Cu2Mn2AsBi (P4mm)

This crystal was built from Cu2Mn2AsSb (P4mm; itself made from CuMnAs by substitution) by replacing Sb by Bi.

How was it computed?
Structure relaxed by PBEsol in the program VASP. Also run on that structure: r2SCAN (VASP). Relaxed separately: the machine-learned potential SevenNet-l3i5.

Computing times, on virtual CPUs of a shared server
Method | k-points | One run
PBEsol (VASP) | 11×11×6 | 2.3 min on 4 CPUs
r2SCAN (VASP) | 11×11×6 | 7.9 min on 6 CPUs
SevenNet-l3i5 | n/a | under 1 s on 1 CPU
One run is the wall time to compute the 6-atom cell from scratch, at fixed geometry with those k-points, plus any analysis of its bands, orbitals and charges, which differs between methods.

The density of states is a broadened average over interpolated bands, and can be 20% or more from the value at the Fermi level itself. The formation energy's elemental references include antiferromagnetic fcc Mn. Bulk Cu2Mn2AsBi was computed with parallel spins. At its relaxed geometry under PBEsol, one antiparallel start ends within 15 meV per magnetic atom, so the true order is left open.

Where are the atoms?
data_Cu2Mn2AsBi
_symmetry_space_group_name_H-M 'P4mm'
_symmetry_Int_Tables_number 99
_cell_length_a 3.942
_cell_length_b 3.942
_cell_length_c 6.267
_cell_angle_alpha 90
_cell_angle_beta 90
_cell_angle_gamma 90
loop_
_atom_site_label
_atom_site_fract_x
_atom_site_fract_y
_atom_site_fract_z
Mn1 0 0 0.7792
Mn2 0.5 0.5 0.1935
Cu1 0 0.5 0.5172
As1 0.5 0.5 0.7833
Bi1 0 0 0.2097

What is known of its stability?
At 0 K, SevenNet-l3i5 finds no imaginary vibration in a supercell of 48 atoms. In PBEsol it is unstable against its elements.

What does the calculation predict?
Property | PBEsol | SevenNet-l3i5 | r2SCAN
Formation energy (eV/atom) | 0.238 | 0.137 | n/a
Spin moment per atom (μB) | 1.31 | n/a | 1.45
Volume per atom (Å³) | 16.23 | 16.76 | n/a
Bulk modulus (GPa) | n/a | 53 | n/a
Density of states at E_F (states/eV per atom) | 0.57 | n/a | 0.40

It has no band gap in PBEsol, and the states at the Fermi level are mainly Mn d.